Relaxed structures: Y2IrNiAl

The amount of Pd in Y2IrNiAl was varied, by putting it in place of one Ir atom in cells of 30 and 20 atoms. In each cell the atoms and the lattice relaxed.

Y2IrNiAl (Imm2), relaxed in PBEsol:
{"group": "Imm2", "cell": {"a": 4.126, "b": 8.383, "c": 5.484}, "sites": [["Al", "2b", 0, 0.5, 0.4973], ["Ir", "2a", 0, 0, 0.2752], ["Ni", "2a", 0, 0, 0.746], ["Y", "4d", 0, 0.2991, 0.998]]}

Y2IrNiAl (Imm2), relaxed in HSE12s:
{"group": "Imm2", "cell": {"a": 4.135, "b": 8.407, "c": 5.581}, "sites": [["Al", "2b", 0, 0.5, 0.5013], ["Ir", "2a", 0, 0, 0.2662], ["Ni", "2a", 0, 0, 0.7518], ["Y", "4d", 0, 0.3009, 0.9976]]}

Y2IrNiAl (Imm2), relaxed in HSE06:
{"group": "Imm2", "cell": {"a": 4.15, "b": 8.406, "c": 5.569}, "sites": [["Al", "2b", 0, 0.5, 0.5009], ["Ir", "2a", 0, 0, 0.2682], ["Ni", "2a", 0, 0, 0.7505], ["Y", "4d", 0, 0.3008, 0.9974]]}

Pd substituting for Ir in Y2IrNiAl (Imm2), 16.7% Pd, relaxed in r2SCAN:
30
Lattice="-8.2956 0 0.0008 0 8.4975 0 2.0747 -4.2488 -8.3076" pbc="T T T"
Ni -4.147 0 -6.949
Ni -0.001 0 -6.942
Pd -6.219 4.249 -6.82
Ir -2.074 4.249 -6.775
Y -4.127 -2.53 -5.53
Y -0.021 -2.528 -5.535
Al -6.222 0 -5.546
Al -2.073 0 -5.543
Y -4.127 2.53 -5.53
Y -0.021 2.528 -5.535
Ni -6.22 4.249 -4.16
Ni -2.075 4.249 -4.179
Ir -4.138 0 -4.024
Ir -0.008 0 -4.013
Y -6.224 1.703 -2.782
Y -2.071 1.702 -2.763
Al -4.143 4.249 -2.772
Al -0.004 4.249 -2.784
Y -6.224 6.795 -2.782
Y -2.071 6.796 -2.763
Ni -4.146 0 -1.434
Ni -0.002 0 -1.381
Ir -6.227 4.249 -1.262
Ir -2.067 4.249 -1.257
Al -6.182 0 -0.038
Al -2.114 0 -0.032
Y -4.151 2.542 -0.009
Y 0.003 2.573 -0.025
Y 0.003 5.925 -0.025
Y -4.151 5.956 -0.009

Pd substituting for Ir in Y2IrNiAl (Imm2), 16.7% Pd, relaxed in PBEsol:
30
Lattice="-8.26 0 0.0006 0 8.4062 0 2.0656 -4.2031 -8.2195" pbc="T T T"
Ni -4.129 0 -6.878
Ni -0.001 0 -6.869
Pd -6.194 4.203 -6.744
Ir -2.066 4.203 -6.696
Y -4.109 -2.499 -5.474
Y -0.021 -2.497 -5.477
Al -6.196 0 -5.491
Al -2.064 0 -5.489
Y -4.109 2.499 -5.474
Y -0.021 2.497 -5.477
Ni -6.193 4.203 -4.127
Ni -2.066 4.203 -4.133
Ir -4.123 0 -3.974
Ir -0.007 0 -3.958
Y -6.195 1.692 -2.754
Al -0.003 4.203 -2.759
Y -6.195 6.715 -2.754
Y -2.064 1.69 -2.736
Al -4.126 4.203 -2.748
Y -2.064 6.716 -2.736
Ni -4.129 0 -1.415
Ni -0.001 0 -1.373
Ir -6.201 4.203 -1.238
Ir -2.058 4.203 -1.23
Al -6.162 0 -0.038
Al -2.098 0 -0.033
Y -4.132 2.508 -0.011
Y 0.003 2.537 -0.026
Y -4.132 5.898 -0.011
Y 0.003 5.87 -0.026

Pd substituting for Ir in Y2IrNiAl (Imm2), 16.7% Pd, relaxed in HSE12s:
30
Lattice="-8.2832 0 0.0003 0 8.4394 0 2.0711 -4.2197 -8.3649" pbc="T T T"
Ni -4.144 0 -6.973
Ni 0.002 0 -6.965
Pd -6.21 4.22 -6.862
Ir -2.072 4.22 -6.871
Y -4.105 -2.518 -5.571
Y -0.037 -2.516 -5.578
Al -6.212 0 -5.569
Al -2.071 0 -5.563
Y -4.105 2.518 -5.571
Y -0.037 2.516 -5.578
Ni -6.212 4.22 -4.163
Ni -2.071 4.22 -4.173
Ir -4.135 0 -4.089
Ir -0.005 0 -4.078
Y -6.215 1.683 -2.809
Y -2.069 1.679 -2.784
Al -4.138 4.22 -2.773
Al -0.003 4.22 -2.788
Y -6.215 6.756 -2.809
Y -2.069 6.76 -2.784
Ni -4.141 0 -1.42
Ni 0 0 -1.365
Ir -6.224 4.22 -1.304
Ir -2.058 4.22 -1.3
Al -6.173 0 -0.028
Al -2.111 0 -0.021
Y -4.145 2.532 -0.016
Y 0.003 2.564 -0.034
Y -4.145 5.907 -0.016
Y 0.003 5.876 -0.034

Pd substituting for Ir in Y2IrNiAl (Imm2), 16.7% Pd, relaxed in HSE06:
30
Lattice="-8.3297 0 0.0003 0 8.4194 0 2.0827 -4.2097 -8.3472" pbc="T T T"
Ni -4.166 0 -6.963
Ni 0.001 0 -6.954
Pd -6.244 4.21 -6.845
Ir -2.085 4.21 -6.849
Y -4.132 -2.511 -5.56
Y -0.033 -2.509 -5.567
Al -6.247 0 -5.558
Al -2.082 0 -5.552
Y -4.132 2.511 -5.56
Y -0.033 2.509 -5.567
Ni -6.247 4.21 -4.161
Ni -2.082 4.21 -4.172
Ir -4.157 0 -4.071
Ir -0.007 0 -4.059
Y -6.249 1.682 -2.803
Y -2.08 1.678 -2.78
Al -4.162 4.21 -2.769
Al -0.003 4.21 -2.784
Y -6.249 6.738 -2.803
Y -2.08 6.741 -2.78
Ni -4.164 0 -1.425
Ni 0 0 -1.363
Ir -6.26 4.21 -1.29
Ir -2.069 4.21 -1.285
Al -6.205 0 -0.03
Al -2.125 0 -0.023
Y -4.167 2.523 -0.018
Y 0.003 2.555 -0.034
Y -4.167 5.896 -0.018
Y 0.003 5.865 -0.034

Pd substituting for Ir in Y2IrNiAl (Imm2), 25% Pd, relaxed in r2SCAN:
{"group": "Fmm2", "cell": {"a": 8.32, "b": 16.969, "c": 11.075}, "sites": [["Al", "8c", 0, 0.2484, 0.2488], ["Al", "8d", 0.2464, 0, 0.4964], ["Ir", "4a", 0, 0, 0.6374], ["Ir", "8b", 0.25, 0.25, 0.387], ["Ni", "4a", 0, 0, 0.3721], ["Ni", "4a", 0, 0, 0.875], ["Ni", "8b", 0.25, 0.25, 0.1234], ["Pd", "4a", 0, 0, 0.1336], ["Y", "8c", 0, 0.1491, 0.499], ["Y", "8c", 0, 0.152, 0.9992], ["Y", "16e", 0.2463, 0.1013, 0.7508]]}

Pd substituting for Ir in Y2IrNiAl (Imm2), 25% Pd, relaxed in PBEsol:
{"group": "Fmm2", "cell": {"a": 8.276, "b": 16.805, "c": 10.957}, "sites": [["Al", "8c", 0, 0.2485, 0.2486], ["Al", "8d", 0.2469, 0, 0.4965], ["Ir", "4a", 0, 0, 0.6383], ["Ir", "8b", 0.25, 0.25, 0.3877], ["Ni", "4a", 0, 0, 0.3716], ["Ni", "4a", 0, 0, 0.8745], ["Ni", "8b", 0.25, 0.25, 0.1232], ["Pd", "4a", 0, 0, 0.1338], ["Y", "8c", 0, 0.1489, 0.499], ["Y", "8c", 0, 0.1516, 0.9991], ["Y", "16e", 0.2466, 0.1014, 0.7507]]}

Pd substituting for Ir in Y2IrNiAl (Imm2), 25% Pd, relaxed in HSE12s:
{"group": "Fmm2", "cell": {"a": 8.311, "b": 16.866, "c": 11.142}, "sites": [["Al", "8c", 0, 0.248, 0.2501], ["Al", "8d", 0.2465, 0, 0.4973], ["Ir", "4a", 0, 0, 0.6332], ["Ir", "8b", 0.25, 0.25, 0.3841], ["Ni", "4a", 0, 0, 0.3741], ["Ni", "4a", 0, 0, 0.8774], ["Ni", "8b", 0.25, 0.25, 0.1257], ["Pd", "4a", 0, 0, 0.1337], ["Y", "8c", 0, 0.1493, 0.4979], ["Y", "8c", 0, 0.153, 0.999], ["Y", "16e", 0.2444, 0.101, 0.7505]]}

Pd substituting for Ir in Y2IrNiAl (Imm2), 25% Pd, relaxed in HSE06:
{"group": "Fmm2", "cell": {"a": 8.341, "b": 16.854, "c": 11.12}, "sites": [["Al", "8c", 0, 0.248, 0.25], ["Al", "8d", 0.2463, 0, 0.4971], ["Ir", "4a", 0, 0, 0.6341], ["Ir", "8b", 0.25, 0.25, 0.3852], ["Ni", "4a", 0, 0, 0.3732], ["Ni", "4a", 0, 0, 0.877], ["Ni", "8b", 0.25, 0.25, 0.1253], ["Pd", "4a", 0, 0, 0.1336], ["Y", "8c", 0, 0.1492, 0.498], ["Y", "8c", 0, 0.1526, 0.9989], ["Y", "16e", 0.245, 0.1011, 0.7504]]}
